Relaxed structures: MnFePdNi5

In MnFePdNi5, every Mn atom was replaced by Co or Re. Each began in the structure of MnFePdNi5, and the atoms and the lattice relaxed within its symmetry.

MnFePdNi5 (P4/mmm), spin-polarized, relaxed in AM05 (VASP):
{"group": "P4/mmm", "cell": {"a": 3.574, "c": 7.074}, "sites": [["Fe", "1b", 0, 0, 0.5], ["Mn", "1a", 0, 0, 0], ["Ni", "1c", 0.5, 0.5, 0], ["Ni", "4i", 0, 0.5, 0.2438], ["Pd", "1d", 0.5, 0.5, 0.5]]}

MnFePdNi5 (P4/mmm), spin-polarized, relaxed in PBE (SIESTA):
{"group": "P4/mmm", "cell": {"a": 3.633, "c": 7.208}, "sites": [["Fe", "1b", 0, 0, 0.5], ["Mn", "1a", 0, 0, 0], ["Ni", "1c", 0.5, 0.5, 0], ["Ni", "4i", 0, 0.5, 0.2439], ["Pd", "1d", 0.5, 0.5, 0.5]]}

CoFePdNi5 (P4/mmm), spin-polarized, relaxed in AM05 (VASP):
{"group": "P4/mmm", "cell": {"a": 3.554, "c": 7.01}, "sites": [["Co", "1a", 0, 0, 0], ["Fe", "1b", 0, 0, 0.5], ["Ni", "1c", 0.5, 0.5, 0], ["Ni", "4i", 0, 0.5, 0.2384], ["Pd", "1d", 0.5, 0.5, 0.5]]}

CoFePdNi5 (P4/mmm), spin-polarized, relaxed in PBE (SIESTA):
{"group": "P4/mmm", "cell": {"a": 3.616, "c": 7.132}, "sites": [["Co", "1a", 0, 0, 0], ["Fe", "1b", 0, 0, 0.5], ["Ni", "1c", 0.5, 0.5, 0], ["Ni", "4i", 0, 0.5, 0.238], ["Pd", "1d", 0.5, 0.5, 0.5]]}

ReFePdNi5 (P4/mmm), spin-polarized, relaxed in AM05 (VASP):
{"group": "P4/mmm", "cell": {"a": 3.591, "c": 7.148}, "sites": [["Fe", "1b", 0, 0, 0.5], ["Ni", "1c", 0.5, 0.5, 0], ["Ni", "4i", 0, 0.5, 0.2412], ["Pd", "1d", 0.5, 0.5, 0.5], ["Re", "1a", 0, 0, 0]]}

ReFePdNi5 (P4/mmm), spin-polarized, relaxed in PBE (SIESTA):
{"group": "P4/mmm", "cell": {"a": 3.653, "c": 7.262}, "sites": [["Fe", "1b", 0, 0, 0.5], ["Ni", "1c", 0.5, 0.5, 0], ["Ni", "4i", 0, 0.5, 0.2399], ["Pd", "1d", 0.5, 0.5, 0.5], ["Re", "1a", 0, 0, 0]]}
